Relaxed structures: Ge3N4

In Ge3N4, one Ge atom in 24 (6-fold site) was replaced by Ti or W. All runs used one cell of 56 atoms, in which the atoms and the lattice relaxed.

Ti substituting for Ge (6-fold site) in Ge3N4 (Fd-3m), 1 in 24, relaxed in r2SCAN:
{"group": "R-3m", "cell": {"a": 11.645, "c": 14.226}, "sites": [["Ge", "6c", 0, 0, 0.3748], ["Ge", "9e", 0, 0.5, 0], ["Ge", "18g", 0, 0.2497, 0.5], ["Ge", "18h", 0.0019, 0.5009, 0.3758], ["Ge", "18h", 0.0837, 0.1674, 0.1662], ["N", "6c", 0, 0, 0.2405], ["N", "18h", 0.0004, 0.5002, 0.2421], ["N", "18h", 0.0802, 0.1604, 0.9128], ["N", "18h", 0.0885, 0.1771, 0.4192], ["N", "36i", 0.0117, 0.2557, 0.2475], ["Ti", "3a", 0, 0, 0]]}

Ti substituting for Ge (6-fold site) in Ge3N4 (Fd-3m), 1 in 24, relaxed in PBEsol:
{"group": "R-3m", "cell": {"a": 11.667, "c": 14.246}, "sites": [["Ge", "6c", 0, 0, 0.3746], ["Ge", "9e", 0, 0.5, 0], ["Ge", "18g", 0, 0.2497, 0.5], ["Ge", "18h", 0.0019, 0.5009, 0.3759], ["Ge", "18h", 0.0837, 0.1674, 0.1659], ["N", "6c", 0, 0, 0.2402], ["N", "18h", 0.0004, 0.5002, 0.2421], ["N", "18h", 0.0801, 0.1601, 0.9134], ["N", "18h", 0.0885, 0.1771, 0.4192], ["N", "36i", 0.0117, 0.2557, 0.2474], ["Ti", "3a", 0, 0, 0]]}

W substituting for Ge (6-fold site) in Ge3N4 (Fd-3m), 1 in 24, spin-polarized, relaxed in r2SCAN:
{"group": "R-3m", "cell": {"a": 11.666, "c": 14.275}, "sites": [["Ge", "6c", 0, 0, 0.3753], ["Ge", "9e", 0, 0.5, 0], ["Ge", "18g", 0, 0.2496, 0.5], ["Ge", "18h", 0.0027, 0.5014, 0.3754], ["Ge", "18h", 0.0839, 0.1679, 0.168], ["N", "6c", 0, 0, 0.2414], ["N", "18h", 0.0004, 0.5002, 0.2418], ["N", "18h", 0.0809, 0.1618, 0.9111], ["N", "18h", 0.0886, 0.1772, 0.4194], ["N", "36i", 0.0119, 0.2561, 0.2479], ["W", "3a", 0, 0, 0]]}

W substituting for Ge (6-fold site) in Ge3N4 (Fd-3m), 1 in 24, spin-polarized, relaxed in PBEsol (doubtful):
{"group": "R-3m", "cell": {"a": 11.704, "c": 14.263}, "sites": [["Ge", "6c", 0, 0, 0.3749], ["Ge", "9e", 0, 0.5, 0], ["Ge", "18g", 0, 0.2496, 0.5], ["Ge", "18h", 0.0037, 0.5018, 0.3751], ["Ge", "18h", 0.0838, 0.1676, 0.1671], ["N", "6c", 0, 0, 0.2396], ["N", "18h", 0.0007, 0.5004, 0.2415], ["N", "18h", 0.0805, 0.1609, 0.9136], ["N", "18h", 0.0885, 0.1769, 0.4191], ["N", "36i", 0.012, 0.2558, 0.2476], ["W", "3a", 0, 0, 0]]}
